Computed properties of Ca2AuCu (Amm2)

The starting structure is a calculated one from the Open Quantum Materials Database.

Structure relaxed by r2SCAN in our DFT code. Relaxed separately: PBEsol (our DFT code).

Computing times, on virtual CPUs of a shared AMD EPYC server
Method | k-points | One run
r2SCAN (our DFT code) | 9×10×10 | 2 min on 1 CPU
PBEsol (our DFT code) | 9×10×10 | 72 s on 1 CPU
LAK (VASP) | 9×10×10 | not given
OFR2 (VASP) | 9×10×10 | not given
HSE06 (our DFT code) | 7×8×8 | 4 min on 4 CPUs
HSEsol+SOC (our DFT code) | 7×8×8 | 8.8 min on 16 CPUs
One run is the wall time to compute the 4-atom cell from scratch, at fixed geometry with those k-points, plus any analysis of its bands, orbitals and charges, which differs between methods.

The plasma energy is the unscreened one, from the bands' slopes on the Fermi surface, which was sampled on a fine grid of its own, and not on the k-mesh. It is not the plasmon's energy, which is shifted by transitions between bands. Among metals that have been measured, Drude fits to optical data mostly come within 10% of such values for simple and noble metals. They are up to about 40% lower for transition metals and their compounds, and lower still for strongly correlated ones. The mean over directions is a root mean square. Spin-orbit coupling can matter with Au: in tests on metals with 5d elements, it lowered the plasma energy by 5% typically and 17% at most. The resistivity is only the part that phonons cause in a perfect, ordered crystal, by the Boltzmann equation with harmonic phonons and no thermal expansion. In tests, half of 74 compounds measured 1.1 to 2 times r2SCAN's value, or 1.2 to 2.1 times PBEsol's, in part from their defects. A quarter measured more, carbides often several times as much, and a few about a third less than was computed. Spin-orbit coupling is left out, and can matter with Au: in tests with Ta, W, Re, Ir and Pt, leaving it out put the resistivity 4 to 36% low. The mean over directions is the inverse of the mean conductivity, and is near a polycrystal's value.

The crystal is orthorhombic (Amm2). Its primitive cell in fractional coordinates:
a, b, c = 4.398, 5.785, 5.785 Å; α, β, γ = 41.7°, 90°, 90°
Ca 0 0.0004 0.0004
Ca 0.5 0.7162 0.7162
Cu 0 0.2931 0.2931
Au 0.5 0.4258 0.4258

At 0 K, r2SCAN finds no imaginary vibration in a supercell of 192 atoms.

Property | r2SCAN | PBEsol
Formation energy (eV/atom) | −0.496 | −0.453
Volume per atom (Å³) | 24.47 | 23.74
Resistivity from phonons at 300 K (mean over directions), in μΩ cm | 12.3 | 11.6
Drude plasma energy (mean over directions), in eV | 4.74 | 4.65

It has no band gap in r2SCAN. It has none in HSE06 or HSEsol+SOC either.